Trigonal GeTeF6 from first principles

GeTeF6 was derived from GeWF6 (R-3) by replacing W by Te.

Structure relaxed by PBEsol in our DFT code. Also run on that structure: the hybrid HSE06 (VASP) and r2SCAN (VASP).

Computing times, on virtual CPUs of a shared AMD EPYC server
Method | k-points | One run
PBEsol (our DFT code) | 9×9×9 | 62 s on 1 CPU
r2SCAN (VASP) | 9×9×9 | not given
TM (VASP) | 9×9×9 | not given
HSE06 (VASP) | 5×5×5 | not given
One run is the wall time to compute the 8-atom cell from scratch, at fixed geometry with those k-points, plus any analysis of its bands, orbitals and charges, which differs between methods.

A machine-learned potential finds that this structure, once disturbed, distorts and gains at least 72 meV per atom. The relaxed crystal lies within 0.1 Å of the higher symmetry Fm-3m. In a test of crystals so near a higher symmetry, about one in twenty had stopped over 1 meV per atom short of its minimum. Spin-orbit coupling is left out of the properties listed below, though the crystal holds Te.

Property | Method and value
Band gap (eV) | PBEsol gives 1.39, HSE06 gives 2.23, r2SCAN gives 1.67
Formation energy (eV/atom) | PBEsol gives −2.017
Volume per atom (Å³) | PBEsol gives 19.69
Bulk modulus (GPa) | PBEsol gives 58
Harmonic-mean electron mass (m_e) | PBEsol gives 0.321
Harmonic-mean hole mass (m_e) | PBEsol gives 0.16
Shear modulus (GPa) | PBEsol gives 20
Debye temperature from elasticity (K) | PBEsol gives 302
Highest TO phonon at Γ (cm⁻¹) | PBEsol gives 485

In PBEsol the gap is direct; the valence edge is mainly F p and Ge s; the conduction edge is mainly Te p and Ge p. The hybrid HSE06 in our DFT code has no result, as its electronic state failed the program's own checks. The machine-learned potential MACE-MPA-0 has no result, as it relaxes the parent to another structure.

At 0 K, PBEsol finds it unstable, with imaginary vibration at the zone centre (down to 249i cm⁻¹).

{"space_group": "R-3 (No. 148, hexagonal axes)", "abc_angstrom": [6.061, 6.061, 14.85], "angles": [90, 90, 120], "sites": [["F", "18f", 0.1737, 0.3422, 0.0856], ["Ge", "3a", 0, 0, 0], ["Te", "3b", 0, 0, 0.5]]}

Ge has 6 F at 2.20 Å; Te has 6 F at 2.09 Å.